Relaxed structures: MgZnS2

A uniaxial stress strained MgZnS2 along [010]. Positive strain is tensile. Indices refer to the conventional cell of the ordered crystal (Pmc21). On the hexagonal axes of the simpler crystal in which Mg and Zn aren't told apart, [010] is of the type <10-10>. The atoms and the rest of the lattice relaxed, so that the only stress is the imposed one.

MgZnS2 (Pmc21), relaxed in HSE06 (VASP):
{"group": "Pmc2_1", "cell": {"a": 3.921, "b": 6.808, "c": 6.376}, "sites": [["Mg", "2a", 0, 0.1703, 0.0001], ["S", "2a", 0, 0.1728, 0.6156], ["S", "2b", 0.5, 0.3418, 0.1306], ["Zn", "2b", 0.5, 0.3359, 0.5]]}

MgZnS2 (Pmc21), relaxed in PBEsol (VASP):
{"group": "Pmc2_1", "cell": {"a": 3.888, "b": 6.773, "c": 6.34}, "sites": [["Mg", "2a", 0, 0.1714, 0.9997], ["S", "2a", 0, 0.174, 0.6134], ["S", "2b", 0.5, 0.345, 0.133], ["Zn", "2b", 0.5, 0.3358, 0.5]]}

MgZnS2 (Pmc21), -1.2% uniaxial strain along [010], relaxed in HSE06 (VASP):
{"group": "Pmc2_1", "cell": {"a": 3.94, "b": 6.727, "c": 6.395}, "sites": [["Mg", "2a", 0, 0.1706, 0.9992], ["S", "2a", 0, 0.1747, 0.6162], ["S", "2b", 0.5, 0.3394, 0.1313], ["Zn", "2b", 0.5, 0.3357, 0.4996]]}

MgZnS2 (Pmc21), -1.2% uniaxial strain along [010], relaxed in PBEsol (VASP):
{"group": "Pmc2_1", "cell": {"a": 3.907, "b": 6.691, "c": 6.361}, "sites": [["Mg", "2a", 0, 0.1716, 0.9987], ["S", "2a", 0, 0.1759, 0.614], ["S", "2b", 0.5, 0.3425, 0.1339], ["Zn", "2b", 0.5, 0.3358, 0.4996]]}

MgZnS2 (Pmc21), -1.2% uniaxial strain along [010], relaxed in r2SCAN (VASP):
{"group": "Pmc2_1", "cell": {"a": 3.92, "b": 6.709, "c": 6.38}, "sites": [["Mg", "2a", 0, 0.1708, 0.9989], ["S", "2a", 0, 0.1754, 0.6155], ["S", "2b", 0.5, 0.3406, 0.1325], ["Zn", "2b", 0.5, 0.3362, 0.4994]]}

MgZnS2 (Pmc21), -2.4% uniaxial strain along [010], relaxed in HSE06 (VASP):
{"group": "Pmc2_1", "cell": {"a": 3.961, "b": 6.645, "c": 6.413}, "sites": [["Mg", "2a", 0, 0.1706, 0.9983], ["S", "2a", 0, 0.177, 0.6167], ["S", "2b", 0.5, 0.3366, 0.132], ["Zn", "2b", 0.5, 0.3358, 0.4992]]}

MgZnS2 (Pmc21), -2.4% uniaxial strain along [010], relaxed in PBEsol (VASP):
{"group": "Pmc2_1", "cell": {"a": 3.927, "b": 6.61, "c": 6.38}, "sites": [["Mg", "2a", 0, 0.1717, 0.9977], ["S", "2a", 0, 0.1783, 0.6146], ["S", "2b", 0.5, 0.3395, 0.1347], ["Zn", "2b", 0.5, 0.336, 0.4993]]}

MgZnS2 (Pmc21), -2.4% uniaxial strain along [010], relaxed in r2SCAN (VASP):
{"group": "Pmc2_1", "cell": {"a": 3.942, "b": 6.628, "c": 6.397}, "sites": [["Mg", "2a", 0, 0.1702, 0.9979], ["S", "2a", 0, 0.1783, 0.616], ["S", "2b", 0.5, 0.3371, 0.1332], ["Zn", "2b", 0.5, 0.3373, 0.4991]]}

MgZnS2 (Pmc21), -3.6% uniaxial strain along [010], relaxed in HSE06 (VASP):
{"group": "Pmc2_1", "cell": {"a": 3.983, "b": 6.564, "c": 6.429}, "sites": [["Mg", "2a", 0, 0.1706, 0.9975], ["S", "2a", 0, 0.1796, 0.6172], ["S", "2b", 0.5, 0.3336, 0.1326], ["Zn", "2b", 0.5, 0.3361, 0.4988]]}

MgZnS2 (Pmc21), -3.6% uniaxial strain along [010], relaxed in PBEsol (VASP):
{"group": "Pmc2_1", "cell": {"a": 3.949, "b": 6.529, "c": 6.397}, "sites": [["Mg", "2a", 0, 0.1716, 0.9967], ["S", "2a", 0, 0.181, 0.6151], ["S", "2b", 0.5, 0.3361, 0.1354], ["Zn", "2b", 0.5, 0.3366, 0.499]]}

MgZnS2 (Pmc21), -3.6% uniaxial strain along [010], relaxed in r2SCAN (VASP):
{"group": "Pmc2_1", "cell": {"a": 3.965, "b": 6.546, "c": 6.41}, "sites": [["Mg", "2a", 0, 0.1708, 0.9971], ["S", "2a", 0, 0.1804, 0.6164], ["S", "2b", 0.5, 0.3345, 0.1338], ["Zn", "2b", 0.5, 0.3367, 0.4988]]}

MgZnS2 (Pmc21), -3.6% uniaxial strain along [010], other dimensions held, relaxed in HSE06 (VASP):
{"group": "Pmc2_1", "cell": {"a": 3.921, "b": 6.564, "c": 6.376}, "sites": [["Mg", "2a", 0, 0.1705, 0.9974], ["S", "2a", 0, 0.1775, 0.6173], ["S", "2b", 0.5, 0.3359, 0.1327], ["Zn", "2b", 0.5, 0.3357, 0.4988]]}

MgZnS2 (Pmc21), -3.6% uniaxial strain along [010], other dimensions held, relaxed in PBEsol (VASP):
{"group": "Pmc2_1", "cell": {"a": 3.888, "b": 6.529, "c": 6.34}, "sites": [["Mg", "2a", 0, 0.1715, 0.9967], ["S", "2a", 0, 0.1786, 0.6152], ["S", "2b", 0.5, 0.3385, 0.1353], ["Zn", "2b", 0.5, 0.336, 0.499]]}

MgZnS2 (Pmc21), -3.6% uniaxial strain along [010], other dimensions held, relaxed in r2SCAN (VASP):
{"group": "Pmc2_1", "cell": {"a": 3.901, "b": 6.546, "c": 6.361}, "sites": [["Mg", "2a", 0, 0.1708, 0.9967], ["S", "2a", 0, 0.178, 0.6164], ["S", "2b", 0.5, 0.3367, 0.134], ["Zn", "2b", 0.5, 0.3365, 0.4992]]}
